Relaxed structures: CO2

Films of CO2 with (001) faces were cut to different thicknesses. Each has the bulk's composition, and bare surfaces. The in-plane lattice was held at the bulk's, and all atoms relaxed.

The (001) surface of CO2 (P41212), 4.2 Å film, relaxed in PBE:
9
Lattice="4.0717 0 0 0 4.0717 0 0 0 16.2926" pbc="T T F"
O 2.625 1.698 5.903
C 3.012 1.087 6.841
O 0.238 0.614 6.982
O 2.305 0.652 7.941
C 0.94 0.94 8.146
O 0.652 2.305 8.352
O 0.614 0.238 9.31
C 1.087 3.012 9.452
O 1.698 2.625 10.39

The (001) surface of CO2 (P41212), 7.1 Å film, relaxed in PBE:
15
Lattice="4.0717 0 0 0 4.0717 0 0 0 19.1149" pbc="T T F"
O 2.965 3.998 5.965
C 3.366 0.563 6.881
O 0.66 0.844 6.999
O 2.721 1.131 7.933
C 1.31 1.218 8.151
O 1.14 2.624 8.372
O 0.979 0.584 9.332
C 0.815 3.256 9.557
O 3.488 3.092 9.783
O 1.447 2.932 10.743
C 2.854 2.762 10.964
O 2.941 1.351 11.182
O 3.228 3.412 12.116
C 3.509 0.706 12.234
O 0.074 1.106 13.149

The (001) surface of CO2 (P41212), 9.9 Å film, relaxed in PBE:
21
Lattice="4.0717 0 0 0 4.0717 0 0 0 21.9372" pbc="T T F"
O 2.911 3.997 5.99
C 3.312 0.583 6.89
O 0.606 0.869 7.001
O 2.667 1.179 7.926
C 1.256 1.25 8.15
O 1.071 2.655 8.369
O 0.938 0.614 9.334
C 0.765 3.29 9.557
O 3.431 3.137 9.795
O 1.397 2.948 10.73
C 2.799 2.799 10.969
O 2.948 1.397 11.207
O 3.137 3.431 12.142
C 3.29 0.765 12.38
O 0.614 0.938 12.603
O 2.655 1.071 13.569
C 1.25 1.256 13.787
O 1.179 2.667 14.011
O 0.869 0.606 14.936
C 0.583 3.312 15.047
O 3.997 2.911 15.947

The (001) surface of CO2 (P41212), 12.7 Å film, relaxed in PBE:
27
Lattice="4.0717 0 0 0 4.0717 0 0 0 24.7596" pbc="T T F"
O 2.944 3.978 5.995
C 3.345 0.568 6.892
O 0.639 0.854 7.002
O 2.7 1.171 7.924
C 1.289 1.237 8.15
O 1.099 2.641 8.368
O 0.975 0.6 9.335
C 0.796 3.277 9.557
O 3.462 3.132 9.796
O 1.427 2.93 10.729
C 2.831 2.788 10.968
O 2.994 1.388 11.203
O 3.158 3.423 12.145
C 3.319 0.753 12.38
O 0.648 0.914 12.615
O 2.684 1.078 13.557
C 1.283 1.241 13.791
O 1.142 2.645 14.03
O 0.94 0.61 14.964
C 0.795 3.275 15.202
O 3.472 3.096 15.424
O 1.431 2.972 16.391
C 2.834 2.783 16.609
O 2.901 1.371 16.835
O 3.218 3.433 17.757
C 3.503 0.726 17.868
O 0.094 1.127 18.765
